NiAsO4 (I41md)

The starting structure is a calculated one from the Alexandria database (agm002173592).

Our DFT code relaxed the cell in r2SCAN, with our DFT code's soft PAW datasets, plane waves to 500 eV, Gaussian smearing of 0.02 eV. That geometry also served for the hybrid HSE06 (VASP). A copy was also relaxed with PBEsol (our DFT code) and the machine-learned potential MACE-MPA-0.

Computing times, on virtual CPUs of a shared AMD EPYC server
Method | k-points | One run
r2SCAN (our DFT code) | 6×6×6 | 82 s on 1 CPU
r2SCAN (VASP) | 6×6×6 | not given
PBEsol (our DFT code) | 6×6×6 | 49 s on 1 CPU
r2SCAN+rVV10 (our DFT code) | 6×6×6 | 66 s on 1 CPU
HISS (our DFT code) | 3×3×3 | 2.4 min on 1 CPU
HSE06 (VASP) | 3×3×3 | not given
MACE-MPA-0 | n/a | under 1 s on 1 CPU
PBEsol+DMFT (w2dynamics) | 8×8×8 | not given
One run is the wall time to compute the 12-atom cell from scratch, at fixed geometry with those k-points, plus any analysis of its bands, orbitals and charges, which differs between methods. Semilocal runs correct the energies, forces and stresses of HISS (our DFT code) and HSE06 (VASP) for a coarse k-mesh, and a single run's time leaves them out. DMFT's k-points and times are for primitive cells, which can have fewer atoms, and one run covers its bands and all the iterations of its loop.

The HSE06 k-mesh is coarse, which can put its gap about 0.1 eV off. The spins were started parallel, and another order may lie lower.

data_NiAsO4
_symmetry_space_group_name_H-M 'I41md'
_symmetry_Int_Tables_number 109
_cell_length_a 6.247
_cell_length_b 6.247
_cell_length_c 5.689
_cell_angle_alpha 90
_cell_angle_beta 90
_cell_angle_gamma 90
loop_
_atom_site_label
_atom_site_fract_x
_atom_site_fract_y
_atom_site_fract_z
O1 0 0.1892 0.0031
O2 0.3098 0 0.234
Ni1 0 0 0.751
As1 0 0 0.2384

Ni has 6 O at 1.86 to 1.94 Å; As has 6 O at 1.79 to 1.94 Å.

Property | Method and value
Band gap (eV) | r2SCAN gives 0.03, HSE06 gives 1.18, PBEsol gives 0.00
Formation energy (eV/atom) | r2SCAN gives −1.179, PBEsol gives −1.049
Spin moment per atom (μB) | r2SCAN gives 0.17, HSE06 gives 0.17, PBEsol gives 0.16
Volume per atom (Å³) | r2SCAN gives 9.25, PBEsol gives 9.24, MACE-MPA-0 gives 9.72
Highest TO phonon at Γ (cm⁻¹) | PBEsol gives 733, MACE-MPA-0 gives 709

The r2SCAN gap is so narrow that the bands may be crossed or inverted. The hybrid HISS in our DFT code disagrees on the band gap, giving 2.01 eV. Dynamical mean-field theory (PBEsol+DMFT in w2dynamics; U = 8.9 eV and J = 0.93 eV on Ni d; a static U of 2 eV on As p and 8 eV on O p) describes the paramagnet at 600 K. Such results depend on U and J, and some true Mott insulators stay metals. The paramagnet is a metal whose quasiparticles are damped, so its mass enhancement is rough. It has a mass enhancement of 3.4 and unscreened d moments of up to 0.8 μB.

At 0 K, PBEsol finds it unstable against strain.